Relaxed structures: LiTaS3

Biaxial strain was applied to LiTaS3 in the (010) plane. Positive strain is tensile. The atoms and the rest of the lattice relaxed, so that the only stress is the imposed one.

LiTaS3 (Pnma), relaxed in r2SCAN (VASP):
{"group": "Pnma", "cell": {"a": 6.076, "b": 10.866, "c": 5.742}, "sites": [["Li", "4a", 0, 0, 0], ["S", "4c", 0.0812, 0.75, 0.1833], ["S", "8d", 0.1711, 0.6023, 0.6714], ["Ta", "4c", 0.1456, 0.25, 0.4125]]}

LiTaS3 (Pnma), +1% biaxial strain in the (010) plane, relaxed in r2SCAN (VASP):
{"group": "Pnma", "cell": {"a": 6.136, "b": 10.789, "c": 5.794}, "sites": [["Li", "4a", 0, 0, 0], ["S", "4c", 0.0917, 0.75, 0.1789], ["S", "8d", 0.1672, 0.601, 0.6685], ["Ta", "4c", 0.1489, 0.25, 0.4033]]}

LiTaS3 (Pnma), +1% biaxial strain in the (010) plane, relaxed in PBEsol (VASP):
{"group": "Pnma", "cell": {"a": 6.071, "b": 10.761, "c": 5.601}, "sites": [["Li", "4a", 0, 0, 0], ["S", "4c", 0.0661, 0.75, 0.1857], ["S", "8d", 0.1703, 0.6019, 0.668], ["Ta", "4c", 0.1473, 0.25, 0.4167]]}

LiTaS3 (Pnma), +2% biaxial strain in the (010) plane, relaxed in r2SCAN (VASP):
{"group": "Pnma", "cell": {"a": 6.197, "b": 11.114, "c": 5.852}, "sites": [["Li", "4a", 0, 0, 0], ["S", "4c", 0.1361, 0.75, 0.1271], ["S", "8d", 0.1528, 0.5992, 0.6303], ["Ta", "4c", 0.1486, 0.25, 0.3293]]}

LiTaS3 (Pnma), +2% biaxial strain in the (010) plane, relaxed in PBEsol (VASP):
{"group": "Pnma", "cell": {"a": 6.131, "b": 10.604, "c": 5.657}, "sites": [["Li", "4a", 0, 0, 0], ["S", "4c", 0.072, 0.75, 0.188], ["S", "8d", 0.1709, 0.601, 0.6702], ["Ta", "4c", 0.1469, 0.25, 0.418]]}

LiTaS3 (Pnma), +3% biaxial strain in the (010) plane, relaxed in r2SCAN (VASP):
{"group": "Pnma", "cell": {"a": 6.258, "b": 11.004, "c": 5.909}, "sites": [["Li", "4a", 0, 0, 0], ["S", "4c", 0.1512, 0.75, 0.1364], ["S", "8d", 0.1521, 0.5982, 0.6376], ["Ta", "4c", 0.1492, 0.25, 0.3327]]}

LiTaS3 (Pnma), +3% biaxial strain in the (010) plane, relaxed in PBEsol (VASP):
{"group": "Pnma", "cell": {"a": 6.191, "b": 10.451, "c": 5.712}, "sites": [["Li", "4a", 0, 0, 0], ["S", "4c", 0.0777, 0.75, 0.1898], ["S", "8d", 0.1709, 0.6, 0.672], ["Ta", "4c", 0.1468, 0.25, 0.4186]]}

LiTaS3 (Pnma), +3% biaxial strain in the (010) plane, other dimensions held, relaxed in r2SCAN (VASP):
{"group": "Pnma", "cell": {"a": 6.258, "b": 10.867, "c": 5.909}, "sites": [["Li", "4a", 0, 0, 0], ["S", "4c", 0.1501, 0.75, 0.1375], ["S", "8d", 0.1521, 0.5967, 0.6383], ["Ta", "4c", 0.1496, 0.25, 0.3342]]}

LiTaS3 (Pnma), +3% biaxial strain in the (010) plane, other dimensions held, relaxed in PBEsol (VASP):
{"group": "Pnma", "cell": {"a": 6.191, "b": 10.933, "c": 5.712}, "sites": [["Li", "4a", 0, 0, 0], ["S", "4c", 0.0844, 0.75, 0.1917], ["S", "8d", 0.1742, 0.605, 0.6746], ["Ta", "4c", 0.1441, 0.25, 0.4173]]}
